Crystal record: LaZr2Ag3 (P4/mmm)

This crystal was built from LaSc2Ag3 (P4/mmm) by replacing Sc by Zr.

The geometry is from r2SCAN (our DFT code, 500 eV cutoff) under symmetry constraints. Single-point runs followed with the hybrid HSE06 (our DFT code). Values from PBEsol (VASP) and rVV10+SOC (our DFT code) follow a separate relaxation.

Computing times, on virtual CPUs of a shared AMD EPYC server
Method | k-points | One run
r2SCAN (our DFT code) | 10×10×3 | 31 s on 1 CPU
r2SCAN (GPAW) | 10×10×3 | not given
PBEsol (VASP) | 10×10×3 | not given
rVV10+SOC (our DFT code) | 10×10×3 | 37 s on 2 CPUs
r2SCAN+D3(BJ)-ATM (our DFT code) | 10×10×3 | 32 s on 1 CPU
MS-PBEl (VASP) | 10×10×3 | not given
HSE06 (our DFT code) | 8×8×3 | 34 s on 4 CPUs
One run is the wall time to compute the 6-atom cell from scratch, at fixed geometry with those k-points, plus any analysis of its bands, orbitals and charges, which differs between methods.

A machine-learned potential finds that this structure, once disturbed, distorts and gains at least 20 meV per atom. HSE06 tends to make a metal's bands too wide and its moments too large, so a GGA is often nearer to measurement. The density of states is a broadened average over interpolated bands, and can be 20% or more from the value at the Fermi level itself.

The crystal is tetragonal, P4/mmm (No. 123), with a = 3.601 Å, c = 10.367 Å. Its sites are Zr 2g (0, 0, 0.3488); Ag 1d (1/2, 1/2, 1/2), 2h (1/2, 1/2, 0.2077); La 1a (0, 0, 0).

Property | r2SCAN | HSE06 | PBEsol | rVV10+SOC
Formation energy (eV/atom) | −0.031 | n/a | −0.063 | −0.059
Volume per atom (Å³) | 22.40 | n/a | 21.55 | 22.92
Density of states at E_F (states/eV per atom) | 1.11 | 0.81 | 1.17 | 1.30

It has no band gap in r2SCAN. It has none in HSE06 either.

At 0 K, the machine-learned potential PET-OMAD-S finds almost no stiffness against one strain.